Relaxed structures: AsSeCl

Hydrostatic pressure was applied to AsSeCl. The atoms and the lattice relaxed at each pressure.

AsSeCl (C2/m), relaxed in optB88-vdW (VASP):
{"group": "C2/m", "cell": {"a": 12.555, "b": 3.755, "c": 6.513, "beta": 101.68}, "sites": [["As", "4i", 0.248, 0.5, 0.7664], ["Cl", "4i", 0.1151, 0.5, 0.3576], ["Se", "4i", 0.1249, 0, 0.8701]]}

AsSeCl (C2/m), relaxed in HSE06+D3(BJ) (our DFT code):
{"group": "C2/m", "cell": {"a": 12.4, "b": 3.681, "c": 6.31, "beta": 100.33}, "sites": [["As", "4i", 0.2469, 0, 0.2333], ["Cl", "4i", 0.11, 0.5, 0.3472], ["Se", "4i", 0.1296, 0, 0.8739]]}

AsSeCl (C2/m), relaxed in LDA (CP2K):
{"group": "C2/m", "cell": {"a": 12.248, "b": 3.665, "c": 6.342, "beta": 102.16}, "sites": [["As", "4i", 0.2475, 0.5, 0.7658], ["Cl", "4i", 0.1155, 0.5, 0.3569], ["Se", "4i", 0.1225, 0, 0.8664]]}

AsSeCl (C2/m), at 1 GPa, relaxed in rVV10 (our DFT code):
{"group": "C2/m", "cell": {"a": 12.287, "b": 3.763, "c": 6.511, "beta": 102.08}, "sites": [["As", "4i", 0.2469, 0.5, 0.7661], ["Cl", "4i", 0.1114, 0.5, 0.3574], ["Se", "4i", 0.1212, 0, 0.8678]]}

AsSeCl (C2/m), at 1 GPa, relaxed in optB88-vdW (VASP):
{"group": "C2/m", "cell": {"a": 12.323, "b": 3.732, "c": 6.446, "beta": 101.51}, "sites": [["As", "4i", 0.2477, 0.5, 0.7652], ["Cl", "4i", 0.112, 0.5, 0.358], ["Se", "4i", 0.1224, 0, 0.8696]]}

AsSeCl (C2/m), at 1 GPa, relaxed in r2SCAN+D3(BJ) (VASP):
{"group": "C2/m", "cell": {"a": 12.371, "b": 3.694, "c": 6.308, "beta": 100.54}, "sites": [["As", "4i", 0.2482, 0, 0.2345], ["Cl", "4i", 0.1088, 0.5, 0.3504], ["Se", "4i", 0.1277, 0, 0.8717]]}

AsSeCl (C2/m), at 1 GPa, relaxed in HSE06+D3(BJ) (our DFT code):
{"group": "C2/m", "cell": {"a": 12.233, "b": 3.659, "c": 6.212, "beta": 100.37}, "sites": [["As", "4i", 0.247, 0, 0.2359], ["Cl", "4i", 0.106, 0.5, 0.3459], ["Se", "4i", 0.1279, 0, 0.8712]]}

AsSeCl (C2/m), at 1 GPa, relaxed in LDA (CP2K):
{"group": "C2/m", "cell": {"a": 12.025, "b": 3.645, "c": 6.287, "beta": 101.75}, "sites": [["As", "4i", 0.2476, 0.5, 0.765], ["Cl", "4i", 0.1123, 0.5, 0.3582], ["Se", "4i", 0.1203, 0, 0.8669]]}

AsSeCl (C2/m), at 2 GPa, relaxed in rVV10 (our DFT code):
{"group": "C2/m", "cell": {"a": 12.144, "b": 3.741, "c": 6.451, "beta": 101.9}, "sites": [["As", "4i", 0.2467, 0.5, 0.7652], ["Cl", "4i", 0.1092, 0.5, 0.3575], ["Se", "4i", 0.1196, 0, 0.8675]]}

AsSeCl (C2/m), at 2 GPa, relaxed in optB88-vdW (VASP):
{"group": "C2/m", "cell": {"a": 12.172, "b": 3.71, "c": 6.386, "beta": 101.43}, "sites": [["As", "4i", 0.2475, 0.5, 0.7641], ["Cl", "4i", 0.1096, 0.5, 0.3577], ["Se", "4i", 0.1207, 0, 0.8688]]}

AsSeCl (C2/m), at 2 GPa, relaxed in r2SCAN+D3(BJ) (VASP):
{"group": "C2/m", "cell": {"a": 12.243, "b": 3.674, "c": 6.225, "beta": 100.51}, "sites": [["As", "4i", 0.2481, 0, 0.2367], ["Cl", "4i", 0.1056, 0.5, 0.3488], ["Se", "4i", 0.1266, 0, 0.8698]]}

AsSeCl (C2/m), at 2 GPa, relaxed in LDA (CP2K):
{"group": "C2/m", "cell": {"a": 11.891, "b": 3.628, "c": 6.228, "beta": 101.52}, "sites": [["As", "4i", 0.2478, 0.5, 0.764], ["Cl", "4i", 0.1096, 0.5, 0.3577], ["Se", "4i", 0.1189, 0, 0.8665]]}

AsSeCl (C2/m), at 3 GPa, relaxed in rVV10 (our DFT code):
{"group": "C2/m", "cell": {"a": 12.039, "b": 3.72, "c": 6.394, "beta": 101.77}, "sites": [["As", "4i", 0.2467, 0.5, 0.7642], ["Cl", "4i", 0.1074, 0.5, 0.357], ["Se", "4i", 0.1184, 0, 0.8671]]}

AsSeCl (C2/m), at 3 GPa, relaxed in optB88-vdW (VASP):
{"group": "C2/m", "cell": {"a": 12.063, "b": 3.691, "c": 6.326, "beta": 101.33}, "sites": [["As", "4i", 0.2476, 0.5, 0.7631], ["Cl", "4i", 0.1075, 0.5, 0.3568], ["Se", "4i", 0.1194, 0, 0.8681]]}

AsSeCl (C2/m), at 3 GPa, relaxed in r2SCAN+D3(BJ) (VASP):
{"group": "C2/m", "cell": {"a": 12.233, "b": 3.661, "c": 6.085, "beta": 100.44}, "sites": [["As", "4i", 0.2461, 0, 0.2404], ["Cl", "4i", 0.1002, 0.5, 0.3411], ["Se", "4i", 0.1277, 0, 0.8653]]}

AsSeCl (C2/m), at 3 GPa, relaxed in LDA (CP2K):
{"group": "C2/m", "cell": {"a": 11.794, "b": 3.611, "c": 6.17, "beta": 101.36}, "sites": [["As", "4i", 0.248, 0.5, 0.763], ["Cl", "4i", 0.1073, 0.5, 0.3567], ["Se", "4i", 0.1179, 0, 0.866]]}

AsSeCl (C2/m), at 4 GPa, relaxed in rVV10 (our DFT code):
{"group": "C2/m", "cell": {"a": 11.962, "b": 3.702, "c": 6.334, "beta": 101.65}, "sites": [["As", "4i", 0.2468, 0.5, 0.7632], ["Cl", "4i", 0.1055, 0.5, 0.3559], ["Se", "4i", 0.1177, 0, 0.8664]]}

AsSeCl (C2/m), at 4 GPa, relaxed in optB88-vdW (VASP):
{"group": "C2/m", "cell": {"a": 11.986, "b": 3.674, "c": 6.263, "beta": 101.24}, "sites": [["As", "4i", 0.2477, 0.5, 0.7618], ["Cl", "4i", 0.1054, 0.5, 0.3553], ["Se", "4i", 0.1187, 0, 0.8672]]}

AsSeCl (C2/m), at 4 GPa, relaxed in LDA (CP2K):
{"group": "C2/m", "cell": {"a": 11.735, "b": 3.597, "c": 6.102, "beta": 101.21}, "sites": [["As", "4i", 0.2484, 0.5, 0.7615], ["Cl", "4i", 0.1046, 0.5, 0.3544], ["Se", "4i", 0.1175, 0, 0.8651]]}
